Tetragonal TiW2Ru5Al2 from first principles

TiW2Ru5Al2 was built from TiTa2Ru5Al2 (P4/mmm; itself made from TaRu by substitution) by replacing Ta by W.

How was it computed?
r2SCAN: meta-GGA DFT (our DFT code), gave the structure
PBEsol: plane-wave DFT (our DFT code), relaxed for itself

Computing times, on virtual CPUs of a shared AMD EPYC server
Method | k-points | One run
r2SCAN (our DFT code) | 10×10×2 | 51 s on 1 CPU
PBEsol (our DFT code) | 10×10×2 | 22 s on 1 CPU
r2SCAN+SOC (our DFT code) | 10×10×2 | 74 s on 6 CPUs
One run is the wall time to compute the 10-atom cell from scratch, at fixed geometry with those k-points, plus any analysis of its bands, orbitals and charges, which differs between methods.

The density of states is a broadened average over interpolated bands, and can be 20% or more from the value at the Fermi level itself.

What does the calculation predict?
Property | Method and value
Formation energy (eV/atom) | r2SCAN gives −0.450, PBEsol gives −0.396
Volume per atom (Å³) | r2SCAN gives 14.09, PBEsol gives 13.91
Bulk modulus (GPa) | PBEsol gives 261
Density of states at E_F (states/eV per atom) | r2SCAN gives 0.57, PBEsol gives 0.63
Shear modulus (GPa) | PBEsol gives 123
Debye temperature from elasticity (K) | PBEsol gives 449
Highest phonon at Γ (cm⁻¹) | PBEsol gives 365

It has no band gap in r2SCAN, and the states at the Fermi level are mainly Ru d and W d.

What is known of its stability?
At 0 K, PBEsol finds an imaginary vibration in a supercell of 320 atoms, which may only come from too few k-points, though PBEsol in the program GPAW finds no imaginary vibration at the zone centre.

Where are the atoms?
data_TiW2Ru5Al2
_symmetry_space_group_name_H-M 'P4/mmm'
_symmetry_Int_Tables_number 123
_cell_length_a 3.005
_cell_length_b 3.005
_cell_length_c 15.603
_cell_angle_alpha 90
_cell_angle_beta 90
_cell_angle_gamma 90
loop_
_atom_site_label
_atom_site_fract_x
_atom_site_fract_y
_atom_site_fract_z
Al1 0.5 0.5 0.4094
Ti1 0.5 0.5 0
Ru1 0 0 0.3072
Ru2 0 0 0.0968
Ru3 0 0 0.5
W1 0.5 0.5 0.2079